Orthorhombic Cd3Zn2Te5 from first principles

The starting structure is that of CdTe (F-43m), with 2/5 of the Cd replaced by Zn in one ordered arrangement.

r2SCAN: meta-GGA DFT (VASP), gave the structure
PBE: plane-wave DFT (GPAW), relaxed for itself
PET-OMat-S: machine-learned potential, relaxed for itself

Computing times, on virtual CPUs of a shared server
Method | k-points | One run
r2SCAN (VASP) | 6×6×6 | not given
r2SCAN (GPAW) | 6×6×6 | 41 min on 8 CPUs
PBE (GPAW) | 6×6×6 | 12 min on 8 CPUs
SCAN (VASP) | 6×6×6 | not given
PET-OMat-S | n/a | under 1 s on 1 CPU
One run is the wall time to compute the 10-atom cell from scratch, at fixed geometry with those k-points, plus any analysis of its bands, orbitals and charges, which differs between methods.

The crystal is orthorhombic, Imm2 (No. 44), with a = 4.496 Å, b = 22.660 Å, c = 6.363 Å. Its sites are Zn 4d (0, 0.2965, 0.996); Cd 4d (0, 0.1067, 0.999), 2b (0, 1/2, 0.002); Te 4d (0, 0.3939, 0.767), 4d (0, 0.2062, 0.729), 2a (0, 0, 0.768). Zn has 4 Te at 2.65 to 2.69 Å; Cd has 4 Te at 2.81 to 2.84 Å.

At 0 K, PET-OMat-S finds no imaginary vibration in a supercell of 40 atoms.

Property | r2SCAN | PBE | PET-OMat-S
Formation energy (eV/atom) | −0.555 | −0.456 | −0.460
Bulk modulus (GPa) | n/a | n/a | 37

A sample of this composition has been made, with a cell that fits F-43m (Katayama et al., 2003).